Relaxed structures: MgAu

Hydrostatic pressure was applied to MgAu. The atoms and the lattice relaxed at each pressure.

MgAu (Pm-3m), relaxed in LAK (VASP):
{"group": "Pm-3m", "cell": {"a": 3.313}, "sites": [["Au", "1a", 0, 0, 0], ["Mg", "1b", 0.5, 0.5, 0.5]]}

MgAu (Pm-3m), at 4 GPa, relaxed in PBEsol (VASP):
{"group": "Pm-3m", "cell": {"a": 3.215}, "sites": [["Au", "1a", 0, 0, 0], ["Mg", "1b", 0.5, 0.5, 0.5]]}

MgAu (Pm-3m), at 4 GPa, relaxed in PBE (GPAW):
{"group": "Pm-3m", "cell": {"a": 3.258}, "sites": [["Au", "1a", 0, 0, 0], ["Mg", "1b", 0.5, 0.5, 0.5]]}

MgAu (Pm-3m), at 4 GPa, relaxed in LAK (VASP):
{"group": "Pm-3m", "cell": {"a": 3.263}, "sites": [["Au", "1a", 0, 0, 0], ["Mg", "1b", 0.5, 0.5, 0.5]]}

MgAu (Pm-3m), at 8 GPa, relaxed in PBEsol (VASP):
{"group": "Pm-3m", "cell": {"a": 3.18}, "sites": [["Au", "1a", 0, 0, 0], ["Mg", "1b", 0.5, 0.5, 0.5]]}

MgAu (Pm-3m), at 8 GPa, relaxed in PBE (GPAW):
{"group": "Pm-3m", "cell": {"a": 3.219}, "sites": [["Au", "1a", 0, 0, 0], ["Mg", "1b", 0.5, 0.5, 0.5]]}

MgAu (Pm-3m), at 8 GPa, relaxed in LAK (VASP):
{"group": "Pm-3m", "cell": {"a": 3.222}, "sites": [["Au", "1a", 0, 0, 0], ["Mg", "1b", 0.5, 0.5, 0.5]]}

MgAu (Pm-3m), at 12 GPa, relaxed in PBEsol (VASP):
{"group": "Pm-3m", "cell": {"a": 3.149}, "sites": [["Au", "1a", 0, 0, 0], ["Mg", "1b", 0.5, 0.5, 0.5]]}

MgAu (Pm-3m), at 12 GPa, relaxed in PBE (GPAW):
{"group": "Pm-3m", "cell": {"a": 3.186}, "sites": [["Au", "1a", 0, 0, 0], ["Mg", "1b", 0.5, 0.5, 0.5]]}

MgAu (Pm-3m), at 12 GPa, relaxed in LAK (VASP):
{"group": "Pm-3m", "cell": {"a": 3.187}, "sites": [["Au", "1a", 0, 0, 0], ["Mg", "1b", 0.5, 0.5, 0.5]]}
